Hg5SSeTe3 (R3m)

The starting structure is that of HgTe (F-43m), with 1/5 of the Te replaced by S and 1/5 of the Te replaced by Se in one ordered arrangement.

The geometry is from r2SCAN (VASP, 450 eV cutoff) under symmetry constraints. Values from PBEsol (VASP), the machine-learned potential PET-OMAD-S and SOGGA (VASP) follow a separate relaxation.

Computing times, on virtual CPUs of a shared AMD EPYC server
Method | k-points | One run
r2SCAN (VASP) | 7×7×7 | 3.6 min on 4 CPUs
PBEsol (VASP) | 7×7×7 | 4.9 min on 1 CPU
SOGGA (VASP) | 7×7×7 | 4.7 min on 1 CPU
HSE06 (VASP) | 4×4×4 | 15 min on 16 CPUs
r2SCANh (VASP) | 4×4×4 | 12 min on 16 CPUs
PET-OMAD-S | n/a | under 1 s on 1 CPU
One run is the wall time to compute the 10-atom cell from scratch, at fixed geometry with those k-points, plus any analysis of its bands, orbitals and charges, which differs between methods.

The formation energy's elemental references include the S8 molecule. SOGGA is a GGA for solids, which keeps the gradient expansion to second order.

Trigonal, R3m (No. 160, hexagonal axes), with a = 4.512 Å, c = 55.218 Å
S 3a (0, 0, 0.2512)
Se 3a (0, 0, 0.0489)
Te 3a (0, 0, 0.4486), 3a (0, 0, 0.8523), 3a (0, 0, 0.6483)
Hg 3a (0, 0, 0.0006), 3a (0, 0, 0.3971), 3a (0, 0, 0.8013), 3a (0, 0, 0.2048), 3a (0, 0, 0.5969)

Property | Method and value
Formation energy (eV/atom) | r2SCAN gives −0.176, PBEsol gives −0.135, PET-OMAD-S gives −0.132, SOGGA gives −0.115
Volume per atom (Å³) | r2SCAN gives 32.46, PBEsol gives 31.60, PET-OMAD-S gives 31.57, SOGGA gives 31.15
Bulk modulus (GPa) | PET-OMAD-S gives 44

It has no band gap in r2SCAN.

At 0 K, PET-OMAD-S finds a vibration that is very soft or unstable.